Relaxed structures: CuGaS2

In CuGaS2, one Cu atom in 10 was replaced by Na, Nb or Ru. All runs used one cell of 40 atoms, in which the atoms and the lattice relaxed.

CuGaS2 (I-42d), relaxed in r2SCAN+D3(BJ)-ATM:
{"group": "I-42d", "cell": {"a": 5.298, "c": 10.476}, "sites": [["Cu", "4a", 0, 0, 0], ["Ga", "4b", 0, 0, 0.5], ["S", "8d", 0.2496, 0.75, 0.125]]}

Na substituting for Cu in CuGaS2 (I-42d), 1 in 10, relaxed in r2SCAN:
{"group": "I-4", "cell": {"a": 12.006, "c": 10.533}, "sites": [["Cu", "2d", 0, 0.5, 0.75], ["Cu", "8g", 0.0991, 0.7966, 0.2447], ["Cu", "8g", 0.1028, 0.2985, 0.0016], ["Ga", "2a", 0, 0, 0], ["Ga", "2c", 0, 0.5, 0.25], ["Ga", "8g", 0.0982, 0.3046, 0.4999], ["Ga", "8g", 0.1007, 0.7956, 0.7533], ["Na", "2b", 0, 0, 0.5], ["S", "8g", 0.0462, 0.649, 0.8785], ["S", "8g", 0.0508, 0.6499, 0.3733], ["S", "8g", 0.0518, 0.1487, 0.1252], ["S", "8g", 0.0555, 0.1665, 0.6391], ["S", "8g", 0.247, 0.2493, 0.3772]]}

Na substituting for Cu in CuGaS2 (I-42d), 1 in 10, relaxed in PBEsol:
{"group": "I-4", "cell": {"a": 11.918, "c": 10.514}, "sites": [["Cu", "2d", 0, 0.5, 0.75], ["Cu", "8g", 0.099, 0.7962, 0.2442], ["Cu", "8g", 0.103, 0.2986, 0.0014], ["Ga", "2a", 0, 0, 0], ["Ga", "2c", 0, 0.5, 0.25], ["Ga", "8g", 0.0978, 0.3049, 0.5], ["Ga", "8g", 0.1011, 0.7954, 0.7537], ["Na", "2b", 0, 0, 0.5], ["S", "8g", 0.0441, 0.6479, 0.8785], ["S", "8g", 0.0509, 0.1507, 0.125], ["S", "8g", 0.0529, 0.6508, 0.3733], ["S", "8g", 0.0568, 0.166, 0.6405], ["S", "8g", 0.2485, 0.2503, 0.3776]]}

Na substituting for Cu in CuGaS2 (I-42d), 1 in 10, relaxed in r2SCAN+D3(BJ)-ATM:
{"group": "I-4", "cell": {"a": 11.959, "c": 10.496}, "sites": [["Cu", "2d", 0, 0.5, 0.75], ["Cu", "8g", 0.099, 0.7967, 0.2447], ["Cu", "8g", 0.1028, 0.2985, 0.0015], ["Ga", "2a", 0, 0, 0], ["Ga", "2c", 0, 0.5, 0.25], ["Ga", "8g", 0.0982, 0.3045, 0.4998], ["Ga", "8g", 0.1008, 0.7956, 0.7533], ["Na", "2b", 0, 0, 0.5], ["S", "8g", 0.046, 0.6488, 0.8785], ["S", "8g", 0.0511, 0.6499, 0.3733], ["S", "8g", 0.0517, 0.1489, 0.1252], ["S", "8g", 0.0555, 0.1662, 0.639], ["S", "8g", 0.2472, 0.2494, 0.3771]]}

Na substituting for Cu in CuGaS2 (I-42d), 1 in 10, relaxed in HSE06:
{"group": "I-4", "cell": {"a": 12.114, "c": 10.542}, "sites": [["Cu", "2d", 0, 0.5, 0.75], ["Cu", "8g", 0.0992, 0.7972, 0.2454], ["Cu", "8g", 0.1028, 0.2983, 0.0016], ["Ga", "2a", 0, 0, 0], ["Ga", "2c", 0, 0.5, 0.25], ["Ga", "8g", 0.0986, 0.3045, 0.4996], ["Ga", "8g", 0.1004, 0.7958, 0.7531], ["Na", "2b", 0, 0, 0.5], ["S", "8g", 0.0484, 0.6502, 0.8785], ["S", "8g", 0.0486, 0.6487, 0.3735], ["S", "8g", 0.0528, 0.1464, 0.1254], ["S", "8g", 0.0541, 0.1674, 0.6377], ["S", "8g", 0.2453, 0.2483, 0.3766]]}

Nb substituting for Cu in CuGaS2 (I-42d), 1 in 10, relaxed in r2SCAN:
{"group": "I-4", "cell": {"a": 11.957, "c": 10.591}, "sites": [["Cu", "2d", 0, 0.5, 0.75], ["Cu", "8g", 0.1002, 0.8008, 0.2487], ["Cu", "8g", 0.1025, 0.2994, 0.0018], ["Ga", "2a", 0, 0, 0], ["Ga", "2c", 0, 0.5, 0.25], ["Ga", "8g", 0.1001, 0.3041, 0.4965], ["Ga", "8g", 0.1004, 0.7957, 0.7555], ["Nb", "2b", 0, 0, 0.5], ["S", "8g", 0.0468, 0.6474, 0.8787], ["S", "8g", 0.0504, 0.1552, 0.6281], ["S", "8g", 0.0506, 0.1494, 0.1246], ["S", "8g", 0.0511, 0.6503, 0.3724], ["S", "8g", 0.2498, 0.7498, 0.6262]]}

Nb substituting for Cu in CuGaS2 (I-42d), 1 in 10, relaxed in PBEsol:
{"group": "I-4", "cell": {"a": 11.873, "c": 10.567}, "sites": [["Cu", "2d", 0, 0.5, 0.75], ["Cu", "8g", 0.1, 0.801, 0.249], ["Cu", "8g", 0.1025, 0.2993, 0.0019], ["Ga", "2a", 0, 0, 0], ["Ga", "2c", 0, 0.5, 0.25], ["Ga", "8g", 0.1003, 0.3046, 0.4959], ["Ga", "8g", 0.1007, 0.7956, 0.756], ["Nb", "2b", 0, 0, 0.5], ["S", "8g", 0.0446, 0.6462, 0.8787], ["S", "8g", 0.0493, 0.1513, 0.1246], ["S", "8g", 0.0513, 0.1533, 0.6276], ["S", "8g", 0.0533, 0.6511, 0.3722], ["S", "8g", 0.2475, 0.2491, 0.8735]]}

Nb substituting for Cu in CuGaS2 (I-42d), 1 in 10, relaxed in r2SCAN+D3(BJ)-ATM:
{"group": "I-4", "cell": {"a": 11.911, "c": 10.55}, "sites": [["Cu", "2d", 0, 0.5, 0.75], ["Cu", "8g", 0.1003, 0.801, 0.2486], ["Cu", "8g", 0.1027, 0.2993, 0.0019], ["Ga", "2a", 0, 0, 0], ["Ga", "2c", 0, 0.5, 0.25], ["Ga", "8g", 0.1, 0.3041, 0.4966], ["Ga", "8g", 0.1004, 0.7955, 0.7556], ["Nb", "2b", 0, 0, 0.5], ["S", "8g", 0.0465, 0.6473, 0.8789], ["S", "8g", 0.0505, 0.1554, 0.6284], ["S", "8g", 0.0505, 0.1495, 0.1247], ["S", "8g", 0.0513, 0.6504, 0.3723], ["S", "8g", 0.2498, 0.7498, 0.6262]]}

Nb substituting for Cu in CuGaS2 (I-42d), 1 in 10, relaxed in HSE06:
{"group": "I-4", "cell": {"a": 12.05, "c": 10.589}, "sites": [["Cu", "2d", 0, 0.5, 0.75], ["Cu", "8g", 0.1003, 0.8004, 0.2488], ["Cu", "8g", 0.1023, 0.2992, 0.0016], ["Ga", "2a", 0, 0, 0], ["Ga", "2c", 0, 0.5, 0.25], ["Ga", "8g", 0.0999, 0.3032, 0.4971], ["Ga", "8g", 0.0999, 0.7963, 0.7547], ["Nb", "2b", 0, 0, 0.5], ["S", "8g", 0.0488, 0.6491, 0.3728], ["S", "8g", 0.049, 0.156, 0.6272], ["S", "8g", 0.0495, 0.6488, 0.8785], ["S", "8g", 0.0516, 0.1472, 0.1248], ["S", "8g", 0.2477, 0.2486, 0.3738]]}

Ru substituting for Cu in CuGaS2 (I-42d), 1 in 10, spin-polarized, relaxed in r2SCAN:
{"group": "I-4", "cell": {"a": 11.926, "c": 10.537}, "sites": [["Cu", "2d", 0, 0.5, 0.75], ["Cu", "8g", 0.1002, 0.7996, 0.2484], ["Cu", "8g", 0.1012, 0.2997, 0.0008], ["Ga", "2a", 0, 0, 0], ["Ga", "2c", 0, 0.5, 0.25], ["Ga", "8g", 0.0995, 0.3016, 0.4994], ["Ga", "8g", 0.1002, 0.7983, 0.752], ["Ru", "2b", 0, 0, 0.5], ["S", "8g", 0.0485, 0.6492, 0.8766], ["S", "8g", 0.0504, 0.6502, 0.374], ["S", "8g", 0.0504, 0.1497, 0.1249], ["S", "8g", 0.0516, 0.1545, 0.6293], ["S", "8g", 0.2492, 0.2495, 0.3754]]}

Ru substituting for Cu in CuGaS2 (I-42d), 1 in 10, spin-polarized, relaxed in PBEsol:
{"group": "I-4", "cell": {"a": 11.824, "c": 10.513}, "sites": [["Cu", "2d", 0, 0.5, 0.75], ["Cu", "8g", 0.1002, 0.8003, 0.2489], ["Cu", "8g", 0.1011, 0.2999, 0.0009], ["Ga", "2a", 0, 0, 0], ["Ga", "2c", 0, 0.5, 0.25], ["Ga", "8g", 0.0998, 0.3011, 0.4993], ["Ga", "8g", 0.0998, 0.7985, 0.7518], ["Ru", "2b", 0, 0, 0.5], ["S", "8g", 0.0467, 0.6482, 0.8764], ["S", "8g", 0.0494, 0.1516, 0.1248], ["S", "8g", 0.052, 0.1503, 0.6274], ["S", "8g", 0.0522, 0.6513, 0.374], ["S", "8g", 0.2485, 0.2496, 0.875]]}

Ru substituting for Cu in CuGaS2 (I-42d), 1 in 10, spin-polarized, relaxed in r2SCAN+D3(BJ)-ATM:
{"group": "I-4", "cell": {"a": 11.88, "c": 10.5}, "sites": [["Cu", "2d", 0, 0.5, 0.75], ["Cu", "8g", 0.1002, 0.7996, 0.2483], ["Cu", "8g", 0.1013, 0.2997, 0.0008], ["Ga", "2a", 0, 0, 0], ["Ga", "2c", 0, 0.5, 0.25], ["Ga", "8g", 0.0995, 0.3017, 0.4994], ["Ga", "8g", 0.1002, 0.7982, 0.752], ["Ru", "2b", 0, 0, 0.5], ["S", "8g", 0.0483, 0.6491, 0.8766], ["S", "8g", 0.0504, 0.1498, 0.1249], ["S", "8g", 0.0506, 0.6503, 0.374], ["S", "8g", 0.0517, 0.1544, 0.6293], ["S", "8g", 0.2494, 0.2495, 0.3754]]}

Ru substituting for Cu in CuGaS2 (I-42d), 1 in 10, spin-polarized, relaxed in HSE06:
{"group": "I-4", "cell": {"a": 12.031, "c": 10.553}, "sites": [["Cu", "2d", 0, 0.5, 0.75], ["Cu", "8g", 0.1, 0.7992, 0.2483], ["Cu", "8g", 0.101, 0.2996, 0.0006], ["Ga", "2a", 0, 0, 0], ["Ga", "2c", 0, 0.5, 0.25], ["Ga", "8g", 0.0995, 0.3015, 0.4995], ["Ga", "8g", 0.1003, 0.7986, 0.7517], ["Ru", "2b", 0, 0, 0.5], ["S", "8g", 0.0482, 0.649, 0.3742], ["S", "8g", 0.0505, 0.1563, 0.6291], ["S", "8g", 0.0509, 0.6505, 0.8763], ["S", "8g", 0.0515, 0.1475, 0.1249], ["S", "8g", 0.2471, 0.2485, 0.3754]]}
